Computed properties of RaSrBiAsO6 (R3)

This crystal was derived from BaSrBiSbO6 (R3) by replacing Sb by As, then replacing Ba by Ra.

The geometry is from HSE06 (our DFT code, 540 eV cutoff) under symmetry constraints. Single-point runs followed with SCAN (VASP). Values from r2SCAN (our DFT code) and the machine-learned potential PET-MAD-S 1.6 follow a separate relaxation.

Computing times, on virtual CPUs of a shared AMD EPYC server
Method | k-points | One run
HSE06 (our DFT code) | 7×7×7 | 1.9 min on 8 CPUs
HSE06 (VASP) | 3×3×3 | not given
r2SCAN (our DFT code) | 7×7×7 | 2.6 min on 1 CPU
SCAN (VASP) | 7×7×7 | not given
M11-L (VASP) | 7×7×7 | not given
HISS+SOC (our DFT code) | 4×4×4 | 7.5 min on 8 CPUs
HSE06+BSE (VASP) | 6×6×6 | not given
PET-MAD-S 1.6 | n/a | under 1 s on 1 CPU
One run is the wall time to compute the 10-atom cell from scratch, at fixed geometry with those k-points, plus any analysis of its bands, orbitals and charges, which differs between methods. Semilocal runs correct the energies, forces and stresses of HSE06 (VASP) for a coarse k-mesh, and a single run's time leaves them out. The time of a method with +BSE in its name includes its semilocal bands and screening, but not the run whose gap it borrows.

Spin-orbit coupling is left out of the properties listed below, though the crystal holds Bi and Ra.

{"space_group": "R3 (No. 146, hexagonal axes)", "abc_angstrom": [5.894, 5.894, 14.228], "angles": [90, 90, 120], "sites": [["O", "9b", 0.1737, 0.2935, 0.3274], ["O", "9b", 0.2932, 0.1002, 0.1757], ["Sr", "3a", 0, 0, 0.4919], ["As", "3a", 0, 0, 0.2493], ["Ra", "3a", 0, 0, 0.9991], ["Bi", "3a", 0, 0, 0.748]]}

Sr has 6 O at 2.69 to 2.78 Å; Bi has 6 O at 2.28 to 2.35 Å; As has 6 O at 1.85 to 1.87 Å.

Band gap (eV): HSE06 gives 2.70, r2SCAN gives 2.07, SCAN gives 1.99
Formation energy (eV/atom): HSE06 gives −1.875, r2SCAN gives −2.057
Volume per atom (Å³): HSE06 gives 14.27, r2SCAN gives 14.39, PET-MAD-S 1.6 gives 14.48
Bulk modulus (GPa): PET-MAD-S 1.6 gives 132
Harmonic-mean electron mass (m_e): r2SCAN gives 0.333
Harmonic-mean hole mass (m_e): r2SCAN gives 0.84
Highest TO phonon at Γ (cm⁻¹): PET-MAD-S 1.6 gives 638

In HSE06 the gap is indirect. Excitons were added by the Bethe-Salpeter equation (HSE06+BSE, in VASP), on r2SCAN bands moved rigidly to the gap of HSE06. The equation's k-mesh and limited bands can put its refractive index 5% off, or 10% near the absorption edge. HSE06's gap is often 1 to 3 eV too narrow in a wide-gap crystal, and about 1 eV in a thin film, which puts the excitons too low by as much, and an index up to 15% too high. In HSE06+BSE, the mean refractive index at 589 nm is 2.44.

At 0 K, PBEsol in our DFT code finds almost no stiffness against one strain.